CuCoPtNi (Pmmm)

This crystal was built from FeCoPtNi (Pmmm; itself made from Ni3Fe by substitution) by replacing Fe by Cu.

Method
Structure relaxed by LDA in our DFT code. Also run on that structure: all-electron PW91 (FLEUR). Relaxed separately: the machine-learned potential PET-OMat-S.

Computing times, on virtual CPUs of a shared Intel Xeon (Granite Rapids) server
Method | k-points | One run
LDA (our DFT code) | 10×10×10 | 2.3 min on 2 CPUs
PW91 (FLEUR) | 10×10×10 | not given
PET-OMat-S | n/a | under 1 s on 1 CPU
One run is the wall time to compute the 4-atom cell from scratch, at fixed geometry with those k-points, plus any analysis of its bands, orbitals and charges, which differs between methods.

The density of states is a broadened average over interpolated bands, and can be 20% or more from the value at the Fermi level itself. The Fermi velocity is from interpolated bands, which at times puts it 10 to 20% too low. Bulk CuCoPtNi was computed with parallel spins. At its relaxed geometry under LDA, the lower of two antiparallel starts ends within 15 meV per magnetic atom, so the true order is left open.

Properties
Property | LDA | PET-OMat-S | PW91
Formation energy (eV/atom) | 0.023 | −0.004 | n/a
Spin moment per atom (μB) | 0.63 | n/a | 0.67
Volume per atom (Å³) | 11.56 | 12.42 | n/a
Bulk modulus (GPa) | n/a | 172 | n/a
Density of states at E_F (states/eV per atom) | 1.41 | n/a | 1.26
Mean Fermi velocity (10⁵ m/s) | 2.5 | n/a | 2.7

It has no band gap in LDA, and the states at the Fermi level are mainly Co d and Ni d.

Stability
At 0 K, PET-OMat-S finds no imaginary vibration in a supercell of 32 atoms. In LDA it is unstable against its elements.

Structure
data_CuCoPtNi
_symmetry_space_group_name_H-M 'Pmmm'
_symmetry_Int_Tables_number 47
_cell_length_a 3.562
_cell_length_b 3.592
_cell_length_c 3.615
_cell_angle_alpha 90
_cell_angle_beta 90
_cell_angle_gamma 90
loop_
_atom_site_label
_atom_site_fract_x
_atom_site_fract_y
_atom_site_fract_z
Cu1 0 0 0
Co1 0 0.5 0.5
Ni1 0.5 0.5 0
Pt1 0.5 0 0.5